Relaxed structures: SrCu2Ga

The amount of Cd in SrCu2Ga was varied, by putting it in place of one Ga atom in cells of 32 and 16 atoms. In each cell the atoms and the lattice relaxed.

SrCu2Ga (R-3m), relaxed in r2SCAN (VASP):
{"group": "R-3m", "cell": {"a": 4.247, "c": 15.954}, "sites": [["Cu", "6c", 0, 0, 0.1884], ["Ga", "3b", 0, 0, 0.5], ["Sr", "3a", 0, 0, 0]]}

Cd substituting for Ga in SrCu2Ga (R-3m), 12.5% Cd, relaxed in r2SCAN (VASP):
{"group": "R-3m", "cell": {"a": 8.55, "c": 31.911}, "sites": [["Cd", "3b", 0, 0, 0.5], ["Cu", "6c", 0, 0, 0.155], ["Cu", "6c", 0, 0, 0.3445], ["Cu", "18h", 0.0002, 0.5001, 0.344], ["Cu", "18h", 0.0117, 0.5058, 0.8444], ["Ga", "3a", 0, 0, 0], ["Ga", "9d", 0, 0.5, 0.5], ["Ga", "9e", 0, 0.5, 0], ["Sr", "6c", 0, 0, 0.2505], ["Sr", "18h", 0.0022, 0.5011, 0.7497]]}

Cd substituting for Ga in SrCu2Ga (R-3m), 12.5% Cd, relaxed in PBEsol (GPAW):
{"group": "R-3m", "cell": {"a": 8.53, "c": 31.551}, "sites": [["Cd", "3b", 0, 0, 0.5], ["Cu", "6c", 0, 0, 0.1547], ["Cu", "6c", 0, 0, 0.3448], ["Cu", "18h", 0.0001, 0.5001, 0.3444], ["Cu", "18h", 0.0099, 0.505, 0.8448], ["Ga", "3a", 0, 0, 0], ["Ga", "9d", 0, 0.5, 0.5], ["Ga", "9e", 0, 0.5, 0], ["Sr", "6c", 0, 0, 0.2505], ["Sr", "18h", 0.0018, 0.5009, 0.7498]]}

Cd substituting for Ga in SrCu2Ga (R-3m), 25% Cd, relaxed in r2SCAN (VASP):
{"group": "R-3m", "cell": {"a": 8.608, "c": 15.961}, "sites": [["Cd", "3a", 0, 0, 0], ["Cu", "6c", 0, 0, 0.3093], ["Cu", "18h", 0.0122, 0.5061, 0.3114], ["Ga", "9e", 0, 0.5, 0], ["Sr", "3b", 0, 0, 0.5], ["Sr", "9d", 0, 0.5, 0.5]]}

Cd substituting for Ga in SrCu2Ga (R-3m), 25% Cd, relaxed in PBEsol (GPAW):
{"group": "R-3m", "cell": {"a": 8.583, "c": 15.752}, "sites": [["Cd", "3a", 0, 0, 0], ["Cu", "6c", 0, 0, 0.3088], ["Cu", "18h", 0.0104, 0.5052, 0.3106], ["Ga", "9e", 0, 0.5, 0], ["Sr", "3b", 0, 0, 0.5], ["Sr", "9d", 0, 0.5, 0.5]]}
